Relaxed structures: MoCr2

One point defect at a time was put into MoCr2: Mo-on-Cr antisite; Mo vacancy. The perfect cell has 24 atoms. Its lattice was held, and the atoms relaxed.

MoCr2 (Fd-3m), relaxed in optB86b-vdW (VASP):
{"group": "Fd-3m", "origin": 2, "cell": {"a": 6.751}, "sites": [["Cr", "16d", 0, 0, 0.5], ["Mo", "8a", 0.125, 0.125, 0.125]]}

MoCr2 (Fd-3m), relaxed in TM (VASP):
{"group": "Fd-3m", "origin": 2, "cell": {"a": 6.747}, "sites": [["Cr", "16d", 0, 0, 0.5], ["Mo", "8a", 0.125, 0.125, 0.125]]}

A neutral Mo-on-Cr antisite in MoCr2 (Fd-3m), 24-atom cell, relaxed in r2SCAN (VASP):
{"group": "R-3m", "cell": {"a": 9.555, "c": 11.703}, "sites": [["Cr", "9e", 0, 0.5, 0], ["Cr", "18g", 0, 0.2527, 0.5], ["Cr", "18h", 0.0849, 0.1697, 0.174], ["Mo", "3a", 0, 0, 0], ["Mo", "6c", 0, 0, 0.3824], ["Mo", "18h", 0.0028, 0.5014, 0.3744]]}

A neutral Mo-on-Cr antisite in MoCr2 (Fd-3m), 24-atom cell, relaxed in PBEsol (Quantum ESPRESSO):
{"group": "R-3m", "cell": {"a": 9.515, "c": 11.653}, "sites": [["Cr", "9e", 0, 0.5, 0], ["Cr", "18g", 0, 0.2516, 0.5], ["Cr", "18h", 0.0847, 0.1694, 0.1728], ["Mo", "3a", 0, 0, 0], ["Mo", "6c", 0, 0, 0.3807], ["Mo", "18h", 0.0031, 0.5015, 0.375]]}

A neutral Mo-on-Cr antisite in MoCr2 (Fd-3m), 24-atom cell, relaxed in optB86b-vdW (VASP):
{"group": "R-3m", "cell": {"a": 9.547, "c": 11.693}, "sites": [["Cr", "9e", 0, 0.5, 0], ["Cr", "18g", 0, 0.2525, 0.5], ["Cr", "18h", 0.0847, 0.1695, 0.1741], ["Mo", "3a", 0, 0, 0], ["Mo", "6c", 0, 0, 0.3819], ["Mo", "18h", 0.0025, 0.5013, 0.3745]]}

A neutral Mo-on-Cr antisite in MoCr2 (Fd-3m), 24-atom cell, relaxed in TM (VASP):
{"group": "R-3m", "cell": {"a": 9.541, "c": 11.685}, "sites": [["Cr", "9e", 0, 0.5, 0], ["Cr", "18g", 0, 0.2519, 0.5], ["Cr", "18h", 0.0849, 0.1698, 0.1735], ["Mo", "3a", 0, 0, 0], ["Mo", "6c", 0, 0, 0.381], ["Mo", "18h", 0.0029, 0.5014, 0.3746]]}

A neutral Mo vacancy in MoCr2 (Fd-3m), 24-atom cell, relaxed in r2SCAN (VASP):
{"group": "P-43m", "cell": {"a": 6.757}, "sites": [["Cr", "4e", 0.1263, 0.1263, 0.1263], ["Cr", "12i", 0.129, 0.3783, 0.3783], ["Mo", "3d", 0, 0, 0.5], ["Mo", "4e", 0.2561, 0.2561, 0.7439]]}

A neutral Mo vacancy in MoCr2 (Fd-3m), 24-atom cell, relaxed in PBEsol (Quantum ESPRESSO):
{"group": "P-43m", "cell": {"a": 6.728}, "sites": [["Cr", "4e", 0.126, 0.126, 0.126], ["Cr", "12i", 0.1285, 0.3777, 0.3777], ["Mo", "3d", 0, 0, 0.5], ["Mo", "4e", 0.255, 0.255, 0.745]]}

A neutral Mo vacancy in MoCr2 (Fd-3m), 24-atom cell, relaxed in optB86b-vdW (VASP):
{"group": "P-43m", "cell": {"a": 6.751}, "sites": [["Cr", "4e", 0.1263, 0.1263, 0.1263], ["Cr", "12i", 0.1289, 0.3781, 0.3781], ["Mo", "3d", 0, 0, 0.5], ["Mo", "4e", 0.2551, 0.2551, 0.7449]]}

A neutral Mo vacancy in MoCr2 (Fd-3m), 24-atom cell, relaxed in TM (VASP):
{"group": "P-43m", "cell": {"a": 6.747}, "sites": [["Cr", "4e", 0.1262, 0.1262, 0.1262], ["Cr", "12i", 0.1285, 0.378, 0.378], ["Mo", "3d", 0, 0, 0.5], ["Mo", "4e", 0.2555, 0.2555, 0.7445]]}
